Relaxed structures: MoCo9

Biaxial strain was applied to MoCo9 in the (0001) plane. Positive strain is tensile. The atoms and the rest of the lattice relaxed, so that the only stress is the imposed one.

MoCo9 (P-6m2), spin-polarized, relaxed in r2SCAN:
{"group": "P-6m2", "cell": {"a": 2.524, "c": 20.418}, "sites": [["Co", "1c", "1/3", "2/3", 0], ["Co", "2g", 0, 0, 0.0973], ["Co", "2g", 0, 0, 0.2923], ["Co", "2h", "1/3", "2/3", 0.1935], ["Co", "2h", "1/3", "2/3", 0.3877], ["Mo", "1b", 0, 0, 0.5]]}

MoCo9 (P-6m2), -1.6% biaxial strain in the (0001) plane, spin-polarized, relaxed in PBEsol:
{"group": "P-6m2", "cell": {"a": 2.472, "c": 20.21}, "sites": [["Co", "1c", "1/3", "2/3", 0], ["Co", "2g", 0, 0, 0.0978], ["Co", "2g", 0, 0, 0.2931], ["Co", "2h", "1/3", "2/3", 0.1958], ["Co", "2h", "1/3", "2/3", 0.3902], ["Mo", "1b", 0, 0, 0.5]]}

MoCo9 (P-6m2), -0.8% biaxial strain in the (0001) plane, spin-polarized, relaxed in PBEsol:
{"group": "P-6m2", "cell": {"a": 2.492, "c": 20.11}, "sites": [["Co", "1c", "1/3", "2/3", 0], ["Co", "2g", 0, 0, 0.0978], ["Co", "2g", 0, 0, 0.2932], ["Co", "2h", "1/3", "2/3", 0.1959], ["Co", "2h", "1/3", "2/3", 0.3905], ["Mo", "1b", 0, 0, 0.5]]}

MoCo9 (P-6m2), +0.8% biaxial strain in the (0001) plane, spin-polarized, relaxed in PBEsol:
{"group": "P-6m2", "cell": {"a": 2.533, "c": 19.908}, "sites": [["Co", "1c", "1/3", "2/3", 0], ["Co", "2g", 0, 0, 0.0979], ["Co", "2g", 0, 0, 0.2936], ["Co", "2h", "1/3", "2/3", 0.1962], ["Co", "2h", "1/3", "2/3", 0.3911], ["Mo", "1b", 0, 0, 0.5]]}

MoCo9 (P-6m2), +1.6% biaxial strain in the (0001) plane, spin-polarized, relaxed in PBEsol:
{"group": "P-6m2", "cell": {"a": 2.553, "c": 19.811}, "sites": [["Co", "1c", "1/3", "2/3", 0], ["Co", "2g", 0, 0, 0.098], ["Co", "2g", 0, 0, 0.2937], ["Co", "2h", "1/3", "2/3", 0.1962], ["Co", "2h", "1/3", "2/3", 0.3913], ["Mo", "1b", 0, 0, 0.5]]}

MoCo9 (P-6m2), +1.6% biaxial strain in the (0001) plane, spin-polarized, relaxed in r2SCAN:
{"group": "P-6m2", "cell": {"a": 2.565, "c": 20.172}, "sites": [["Co", "1c", "1/3", "2/3", 0], ["Co", "2g", 0, 0, 0.0975], ["Co", "2g", 0, 0, 0.2926], ["Co", "2h", "1/3", "2/3", 0.194], ["Co", "2h", "1/3", "2/3", 0.3883], ["Mo", "1b", 0, 0, 0.5]]}

MoCo9 (P-6m2), +1.6% biaxial strain in the (0001) plane, other dimensions held, spin-polarized, relaxed in PBEsol:
{"group": "P-6m2", "cell": {"a": 2.553, "c": 20.009}, "sites": [["Co", "1c", "1/3", "2/3", 0], ["Co", "2g", 0, 0, 0.098], ["Co", "2g", 0, 0, 0.2937], ["Co", "2h", "1/3", "2/3", 0.1962], ["Co", "2h", "1/3", "2/3", 0.3912], ["Mo", "1b", 0, 0, 0.5]]}
